Relaxed structures: CuGaTe2

In CuGaTe2, one Ga atom in 10 was replaced by Mn or Sb. All runs used one cell of 40 atoms, in which the atoms and the lattice relaxed.

CuGaTe2 (I-42d), relaxed in r2SCAN+rVV10:
{"group": "I-42d", "cell": {"a": 6.0, "c": 11.956}, "sites": [["Cu", "4a", 0, 0, 0], ["Ga", "4b", 0, 0, 0.5], ["Te", "8d", 0.2383, 0.25, 0.125]]}

Mn substituting for Ga in CuGaTe2 (I-42d), 1 in 10, spin-polarized, relaxed in r2SCAN:
{"group": "I-4", "cell": {"a": 13.489, "c": 12.037}, "sites": [["Cu", "2a", 0, 0, 0], ["Cu", "2d", 0, 0.5, 0.75], ["Cu", "8g", 0.0984, 0.8004, 0.2509], ["Cu", "8g", 0.0996, 0.2988, 0.5018], ["Ga", "2b", 0, 0, 0.5], ["Ga", "8g", 0.1012, 0.8, 0.7504], ["Ga", "8g", 0.1029, 0.3012, 0.9992], ["Mn", "2c", 0, 0.5, 0.25], ["Te", "8g", 0.0459, 0.1484, 0.1238], ["Te", "8g", 0.0483, 0.6566, 0.3779], ["Te", "8g", 0.052, 0.6456, 0.8752], ["Te", "8g", 0.0539, 0.1516, 0.6265], ["Te", "8g", 0.2431, 0.7464, 0.1264]]}

Mn substituting for Ga in CuGaTe2 (I-42d), 1 in 10, spin-polarized, relaxed in PBEsol:
{"group": "I-4", "cell": {"a": 13.358, "c": 11.971}, "sites": [["Cu", "2a", 0, 0, 0], ["Cu", "2d", 0, 0.5, 0.75], ["Cu", "8g", 0.0985, 0.7997, 0.2509], ["Cu", "8g", 0.0993, 0.299, 0.5007], ["Ga", "2b", 0, 0, 0.5], ["Ga", "8g", 0.1005, 0.7999, 0.7505], ["Ga", "8g", 0.1024, 0.3016, 0.9999], ["Mn", "2c", 0, 0.5, 0.25], ["Te", "8g", 0.0444, 0.1477, 0.1241], ["Te", "8g", 0.0465, 0.6549, 0.375], ["Te", "8g", 0.0527, 0.644, 0.8756], ["Te", "8g", 0.0559, 0.1525, 0.6259], ["Te", "8g", 0.2426, 0.746, 0.1262]]}

Mn substituting for Ga in CuGaTe2 (I-42d), 1 in 10, spin-polarized, relaxed in r2SCAN+rVV10:
{"group": "I-4", "cell": {"a": 13.416, "c": 11.973}, "sites": [["Cu", "2a", 0, 0, 0], ["Cu", "2d", 0, 0.5, 0.75], ["Cu", "8g", 0.0982, 0.8004, 0.2508], ["Cu", "8g", 0.0997, 0.2987, 0.5019], ["Ga", "2b", 0, 0, 0.5], ["Ga", "8g", 0.1012, 0.7999, 0.7504], ["Ga", "8g", 0.1029, 0.3012, 0.9991], ["Mn", "2c", 0, 0.5, 0.25], ["Te", "8g", 0.0458, 0.1483, 0.1238], ["Te", "8g", 0.0481, 0.6567, 0.3778], ["Te", "8g", 0.052, 0.6454, 0.8752], ["Te", "8g", 0.0541, 0.1516, 0.6266], ["Te", "8g", 0.2428, 0.7463, 0.1265]]}

Sb substituting for Ga in CuGaTe2 (I-42d), 1 in 10, relaxed in r2SCAN:
{"group": "I-4", "cell": {"a": 13.561, "c": 12.13}, "sites": [["Cu", "2a", 0, 0, 0], ["Cu", "2d", 0, 0.5, 0.75], ["Cu", "8g", 0.0976, 0.8025, 0.2493], ["Cu", "8g", 0.1028, 0.2976, 0.5067], ["Ga", "2b", 0, 0, 0.5], ["Ga", "8g", 0.1024, 0.8, 0.7504], ["Ga", "8g", 0.1029, 0.2967, 0.9943], ["Sb", "2c", 0, 0.5, 0.25], ["Te", "8g", 0.0468, 0.1484, 0.1232], ["Te", "8g", 0.0514, 0.6462, 0.8737], ["Te", "8g", 0.0523, 0.1502, 0.6284], ["Te", "8g", 0.0524, 0.6701, 0.3914], ["Te", "8g", 0.2412, 0.7451, 0.1279]]}

Sb substituting for Ga in CuGaTe2 (I-42d), 1 in 10, relaxed in PBEsol:
{"group": "I-4", "cell": {"a": 13.453, "c": 12.054}, "sites": [["Cu", "2a", 0, 0, 0], ["Cu", "2d", 0, 0.5, 0.75], ["Cu", "8g", 0.0976, 0.8026, 0.2487], ["Cu", "8g", 0.1032, 0.2977, 0.5065], ["Ga", "2b", 0, 0, 0.5], ["Ga", "8g", 0.1022, 0.7998, 0.7501], ["Ga", "8g", 0.1026, 0.2969, 0.9948], ["Sb", "2c", 0, 0.5, 0.25], ["Te", "8g", 0.0457, 0.1475, 0.1232], ["Te", "8g", 0.0515, 0.6714, 0.3908], ["Te", "8g", 0.0521, 0.6447, 0.8738], ["Te", "8g", 0.054, 0.1509, 0.6282], ["Te", "8g", 0.2402, 0.7448, 0.1275]]}

Sb substituting for Ga in CuGaTe2 (I-42d), 1 in 10, relaxed in r2SCAN+rVV10:
{"group": "I-4", "cell": {"a": 13.487, "c": 12.067}, "sites": [["Cu", "2a", 0, 0, 0], ["Cu", "2d", 0, 0.5, 0.75], ["Cu", "8g", 0.0972, 0.8023, 0.2492], ["Cu", "8g", 0.1032, 0.2975, 0.5071], ["Ga", "2b", 0, 0, 0.5], ["Ga", "8g", 0.1024, 0.8, 0.7502], ["Ga", "8g", 0.1029, 0.2966, 0.9941], ["Sb", "2c", 0, 0.5, 0.25], ["Te", "8g", 0.0467, 0.1483, 0.1231], ["Te", "8g", 0.0514, 0.646, 0.8736], ["Te", "8g", 0.0522, 0.6704, 0.3919], ["Te", "8g", 0.0526, 0.1502, 0.6286], ["Te", "8g", 0.2408, 0.7449, 0.128]]}
